Relaxed structures: In2SeS

Sheets with different numbers of (0001) layers were taken from layered In2SeS, stacked as in the bulk. Each sheet stands free in vacuum, and its atoms and in-plane lattice relaxed.

In2SeS (P-3m1), relaxed in PBE+D3(BJ) (Quantum ESPRESSO):
{"group": "P-3m1", "cell": {"a": 3.964, "c": 16.419}, "sites": [["In", "2d", "1/3", "2/3", 0.1574], ["In", "2d", "1/3", "2/3", 0.3279], ["S", "2d", "1/3", "2/3", 0.9117], ["Se", "2d", "1/3", "2/3", 0.5912]]}

A sheet of In2SeS (P-3m1), 1 layer, relaxed in PBE+D3(BJ) (Quantum ESPRESSO):
4
Lattice="3.9552 0 0 -1.9776 3.4253 0 0 0 18.2508" pbc="T T F"
S 1.978 1.142 6.479
In 0 2.284 7.63
In 0 2.284 10.431
Se 1.978 1.142 11.769

A sheet of In2SeS (P-3m1), 2 layers, relaxed in PBE+D3(BJ) (Quantum ESPRESSO):
8
Lattice="3.9562 0 0 -1.9781 3.4261 0 0 0 26.5072" pbc="T T F"
S 1.978 1.142 6.459
In 0 2.284 7.609
In 0 2.284 10.409
Se 1.978 1.142 11.742
Se 0 2.284 14.765
In 1.978 1.142 16.098
In 1.978 1.142 18.899
S 0 2.284 20.048
